Relaxed structures: W3Mo2

The amount of Nb in W3Mo2 was varied, by putting it in place of one W atom (next to 2 Mo and 6 W) in cells of 35, 20 and 10 atoms. In each cell the atoms and the lattice relaxed.

W3Mo2 (Fmmm), relaxed in r2SCAN:
{"group": "Fmmm", "cell": {"a": 3.16, "b": 4.485, "c": 22.307}, "sites": [["Mo", "8i", 0, 0, 0.2998], ["W", "4b", 0, 0, 0.5], ["W", "8i", 0, 0, 0.1003]]}

Nb substituting for W (next to 2 Mo and 6 W) in W3Mo2 (Fmmm), 4.76% Nb, relaxed in r2SCAN:
35
Lattice="-1.5822 6.7167 0 6.3286 4.4778 0 -3.1643 -2.2389 -11.187" pbc="T T T"
W -3.164 0 -11.183
W -1.59 2.237 -11.175
W 1.59 2.24 -11.175
W -3.163 4.477 -11.183
W 0 4.479 -11.179
W -1.582 6.716 -11.179
W 1.581 6.718 -11.183
W -1.582 -0.001 -8.94
W -3.163 2.239 -8.944
W 0 2.239 -8.937
W 3.163 2.239 -8.944
W -1.583 4.479 -8.938
W 1.582 4.479 -8.94
W 0.001 6.716 -8.938
Mo -0.003 0 -6.704
Mo -1.582 2.241 -6.71
Mo 1.582 2.237 -6.71
Mo -3.163 4.478 -6.713
Mo 0.003 4.477 -6.704
Mo 3.164 4.478 -6.712
Mo 1.581 6.717 -6.713
Mo 0 2.239 -4.481
Mo -1.584 4.48 -4.482
Mo 1.572 4.476 -4.491
Mo 4.756 4.48 -4.491
Mo 0.002 6.715 -4.482
Mo 3.164 6.722 -4.489
Mo 1.582 8.951 -4.489
Nb 3.164 4.478 -2.254
W 1.576 2.223 -2.244
W -0.005 4.476 -2.244
W -1.577 6.718 -2.244
W 1.576 6.727 -2.244
W 4.753 6.732 -2.244
W 3.17 8.945 -2.244

Nb substituting for W (next to 2 Mo and 6 W) in W3Mo2 (Fmmm), 4.76% Nb, relaxed in PBEsol:
35
Lattice="-1.5728 6.6821 0 6.2918 4.4549 0 -3.1459 -2.2274 -11.1255" pbc="T T T"
W -3.146 0 -11.123
W -1.579 2.226 -11.115
W 1.579 2.229 -11.115
W -3.144 4.454 -11.122
W 0 4.456 -11.118
W -1.573 6.681 -11.118
W 1.572 6.683 -11.122
W -1.573 -0.001 -8.887
W -3.144 2.227 -8.891
W 0 2.227 -8.884
W 3.144 2.228 -8.891
W -1.573 4.455 -8.885
W 1.573 4.456 -8.887
W 0.001 6.681 -8.885
Mo -0.003 0 -6.664
Mo -1.573 2.229 -6.67
Mo 1.573 2.225 -6.67
Mo -3.145 4.455 -6.672
Mo 0.003 4.454 -6.664
Mo 3.146 4.455 -6.671
Mo 1.572 6.682 -6.672
Mo 0 2.227 -4.459
Mo -1.575 4.457 -4.461
Mo 1.565 4.453 -4.468
Mo 4.727 4.457 -4.468
Mo 0.002 6.68 -4.461
Mo 3.146 6.687 -4.467
Mo 1.573 8.905 -4.467
W 1.568 2.214 -2.236
W -0.005 4.453 -2.236
Nb 3.146 4.455 -2.245
W -1.568 6.684 -2.236
W 1.568 6.691 -2.236
W 4.724 6.696 -2.236
W 3.151 8.901 -2.236

Nb substituting for W (next to 2 Mo and 6 W) in W3Mo2 (Fmmm), 8.33% Nb, relaxed in r2SCAN:
20
Lattice="3.1655 4.481 -0.0017 3.1655 -4.481 0.0017 0 2.2446 -11.1984" pbc="T T T"
W 3.166 0.004 -11.189
W 1.577 2.245 -11.18
W 4.754 2.245 -11.18
W 3.166 4.485 -11.191
W 3.166 -2.238 -8.949
W 1.583 0.003 -8.946
W 4.748 0.003 -8.946
W 3.166 2.245 -8.945
Mo 3.166 0.001 -6.719
Mo 1.583 2.243 -6.719
Mo 4.748 2.243 -6.719
Mo 3.166 4.486 -6.715
Mo 3.166 -2.243 -4.49
Mo 1.576 0.002 -4.502
Mo 4.755 0.002 -4.502
Mo 3.166 2.246 -4.493
Nb 3.166 0.001 -2.255
W 1.583 2.241 -2.248
W 4.748 2.241 -2.248
W 3.166 4.482 -2.246

Nb substituting for W (next to 2 Mo and 6 W) in W3Mo2 (Fmmm), 8.33% Nb, relaxed in PBEsol:
20
Lattice="3.1496 4.4549 -0.0014 3.1496 -4.4549 0.0014 0 2.2309 -11.1372" pbc="T T T"
W 3.15 0.003 -11.129
W 1.571 2.231 -11.122
W 4.729 2.231 -11.122
W 3.15 4.459 -11.131
W 3.15 -2.226 -8.897
W 1.575 0.003 -8.893
W 4.724 0.003 -8.893
W 3.15 2.231 -8.892
Mo 3.15 0 -6.679
Mo 1.575 2.229 -6.678
Mo 4.724 2.229 -6.678
Mo 3.15 4.459 -6.675
Mo 3.15 -2.23 -4.468
Mo 1.569 0.001 -4.478
Mo 4.73 0.001 -4.478
Mo 3.15 2.233 -4.471
Nb 3.15 0.001 -2.246
W 1.575 2.228 -2.239
W 4.724 2.228 -2.239
W 3.15 4.455 -2.238

Nb substituting for W (next to 2 Mo and 6 W) in W3Mo2 (Fmmm), 16.7% Nb, relaxed in r2SCAN:
10
Lattice="-3.1722 0 0 0 4.4912 0 0 -2.2456 -11.2206" pbc="T T T"
W 0 0 -11.203
W -1.586 2.246 -11.181
W -1.586 0 -8.959
W 0 2.246 -8.961
Mo 0 0 -6.732
Mo -1.586 2.246 -6.737
Mo -1.586 0 -4.533
Mo 0 2.246 -4.509
Nb 0 0 -2.256
W -1.586 2.246 -2.251

Nb substituting for W (next to 2 Mo and 6 W) in W3Mo2 (Fmmm), 16.7% Nb, relaxed in PBEsol:
10
Lattice="-3.1533 0 0 0 4.4667 0 0 -2.2333 -11.1483" pbc="T T T"
W 0 0 -11.133
W -1.577 2.233 -11.114
W -1.577 0 -8.898
W 0 2.233 -8.901
Mo 0 0 -6.685
Mo -1.577 2.233 -6.689
Mo -1.577 0 -4.502
Mo 0 2.233 -4.483
Nb 0 0 -2.245
W -1.577 2.233 -2.24
